Relaxed structures: ThCo2Ge2

In ThCo2Ge2, the spins of the Co atoms were started parallel, alternating in sign from one plane of Co to the next, or absent. Indices refer to the conventional cell of the ordered crystal (P4/nmm). The atoms, the lattice and the sizes of the moments relaxed in each state.

ThCo2Ge2 (P4/nmm), spins ferromagnetic, relaxed in PBEsol (VASP):
{"group": "P4/nmm", "origin": 2, "cell": {"a": 4.083, "c": 9.576}, "sites": [["Co", "2a", 0.25, 0.75, 0], ["Co", "2c", 0.25, 0.25, 0.6273], ["Ge", "2b", 0.25, 0.75, 0.5], ["Ge", "2c", 0.25, 0.25, 0.8722], ["Th", "2c", 0.25, 0.25, 0.2494]]}

ThCo2Ge2 (P4/nmm), spins ferromagnetic, relaxed in LDA (our DFT code):
{"group": "P4/nmm", "origin": 2, "cell": {"a": 4.047, "c": 9.511}, "sites": [["Co", "2a", 0.25, 0.75, 0], ["Co", "2c", 0.25, 0.25, 0.6274], ["Ge", "2b", 0.25, 0.75, 0.5], ["Ge", "2c", 0.25, 0.25, 0.8724], ["Th", "2c", 0.25, 0.25, 0.2493]]}

ThCo2Ge2 (P4/nmm), spins ferromagnetic, relaxed in r2SCAN (our DFT code) (doubtful):
{"group": "P4/nmm", "origin": 2, "cell": {"a": 4.161, "c": 9.473}, "sites": [["Co", "2a", 0.25, 0.75, 0], ["Co", "2c", 0.25, 0.25, 0.6249], ["Ge", "2b", 0.25, 0.75, 0.5], ["Ge", "2c", 0.25, 0.25, 0.8746], ["Th", "2c", 0.25, 0.25, 0.2471]]}

ThCo2Ge2 (P4/nmm), spins alternating (100) planes, relaxed in PBEsol (VASP):
{"group": "P4/nmm", "origin": 2, "cell": {"a": 4.076, "c": 9.602}, "sites": [["Co", "2a", 0.25, 0.75, 0], ["Co", "2c", 0.25, 0.25, 0.6275], ["Ge", "2b", 0.25, 0.75, 0.5], ["Ge", "2c", 0.25, 0.25, 0.8717], ["Th", "2c", 0.25, 0.25, 0.2499]]}

ThCo2Ge2 (P4/nmm), spins alternating (100) planes, relaxed in r2SCAN (our DFT code):
{"group": "P4/nmm", "origin": 2, "cell": {"a": 4.128, "c": 9.677}, "sites": [["Co", "2a", 0.25, 0.75, 0], ["Co", "2c", 0.25, 0.25, 0.6235], ["Ge", "2b", 0.25, 0.75, 0.5], ["Ge", "2c", 0.25, 0.25, 0.8687], ["Th", "2c", 0.25, 0.25, 0.2525]]}

ThCo2Ge2 (P4/nmm), spins alternating (110) planes, relaxed in PBEsol (VASP):
{"group": "P4/nmm", "origin": 2, "cell": {"a": 4.083, "c": 9.577}, "sites": [["Co", "2a", 0.25, 0.75, 0], ["Co", "2c", 0.25, 0.25, 0.3727], ["Ge", "2b", 0.25, 0.75, 0.5], ["Ge", "2c", 0.25, 0.25, 0.1278], ["Th", "2c", 0.25, 0.25, 0.7507]]}

ThCo2Ge2 (P4/nmm), spins alternating (110) planes, relaxed in LDA (our DFT code):
{"group": "P4/nmm", "origin": 2, "cell": {"a": 4.046, "c": 9.513}, "sites": [["Co", "2a", 0.25, 0.75, 0], ["Co", "2c", 0.25, 0.25, 0.3726], ["Ge", "2b", 0.25, 0.75, 0.5], ["Ge", "2c", 0.25, 0.25, 0.1276], ["Th", "2c", 0.25, 0.25, 0.7506]]}

ThCo2Ge2 (P4/nmm), spins alternating (110) planes, relaxed in r2SCAN (our DFT code) (doubtful):
{"group": "P4/nmm", "origin": 2, "cell": {"a": 4.161, "c": 9.472}, "sites": [["Co", "2a", 0.25, 0.75, 0], ["Co", "2c", 0.25, 0.25, 0.3751], ["Ge", "2b", 0.25, 0.75, 0.5], ["Ge", "2c", 0.25, 0.25, 0.1254], ["Th", "2c", 0.25, 0.25, 0.7529]]}

ThCo2Ge2 (P4/nmm), no spin, relaxed in PBEsol (VASP):
{"group": "P4/nmm", "origin": 2, "cell": {"a": 4.076, "c": 9.601}, "sites": [["Co", "2a", 0.25, 0.75, 0], ["Co", "2c", 0.25, 0.25, 0.6274], ["Ge", "2b", 0.25, 0.75, 0.5], ["Ge", "2c", 0.25, 0.25, 0.8717], ["Th", "2c", 0.25, 0.25, 0.2499]]}

ThCo2Ge2 (P4/nmm), no spin, relaxed in LDA (our DFT code):
{"group": "P4/nmm", "origin": 2, "cell": {"a": 4.046, "c": 9.514}, "sites": [["Co", "2a", 0.25, 0.75, 0], ["Co", "2c", 0.25, 0.25, 0.6274], ["Ge", "2b", 0.25, 0.75, 0.5], ["Ge", "2c", 0.25, 0.25, 0.8724], ["Th", "2c", 0.25, 0.25, 0.2494]]}

ThCo2Ge2 (P4/nmm), no spin, relaxed in r2SCAN (our DFT code):
{"group": "P4/nmm", "origin": 2, "cell": {"a": 4.1, "c": 9.686}, "sites": [["Co", "2a", 0.25, 0.75, 0], ["Co", "2c", 0.25, 0.25, 0.6267], ["Ge", "2b", 0.25, 0.75, 0.5], ["Ge", "2c", 0.25, 0.25, 0.8715], ["Th", "2c", 0.25, 0.25, 0.2525]]}
